Computed properties of Sc2AlN3 (Cmcm)

The starting structure is that of ScN (Fm-3m), with 1/3 of the Sc replaced by Al in one ordered arrangement.

LDA: plane-wave DFT (Quantum ESPRESSO), gave the structure
HSE06: hybrid DFT (VASP), at the LDA geometry
PET-OMat-S: machine-learned potential, relaxed for itself
LAK: meta-GGA DFT (VASP), at the LDA geometry

Computing times, on virtual CPUs of a shared server
Method | k-points | One run
LDA (Quantum ESPRESSO) | 6×6×6 | 1.9 min on 8 CPUs
LAK (VASP) | 6×6×6 | not given
HSE06 (VASP) | 3×3×3 | not given
PET-OMat-S | n/a | under 1 s on 1 CPU
One run is the wall time to compute the 12-atom cell from scratch, at fixed geometry with those k-points, plus any analysis of its bands, orbitals and charges, which differs between methods.

The crystal is orthorhombic, Cmcm (No. 63), with a = 4.365 Å, b = 12.763 Å, c = 4.342 Å. Its sites are N 4c (0, 0.5753, 1/4), 4c (0, 0.0841, 3/4), 4c (0, 0.2575, 1/4); Al 4c (0, 0.4185, 1/4); Sc 4c (0, 0.7478, 1/4), 4c (0, 0.0820, 1/4). Sc has 6 N at 2.12 to 2.24 Å; Al has 6 N at 2.00 to 2.18 Å.

At 0 K, PET-OMat-S finds it unstable, with imaginary vibration at the zone centre (down to 58i cm⁻¹).

Property | LDA | HSE06 | PET-OMat-S | LAK
Band gap (eV) | 0.27 | 1.43 | n/a | 1.03
Formation energy (eV/atom) | −1.978 | n/a | −1.626 | n/a
Volume per atom (Å³) | 10.08 | n/a | 10.65 | n/a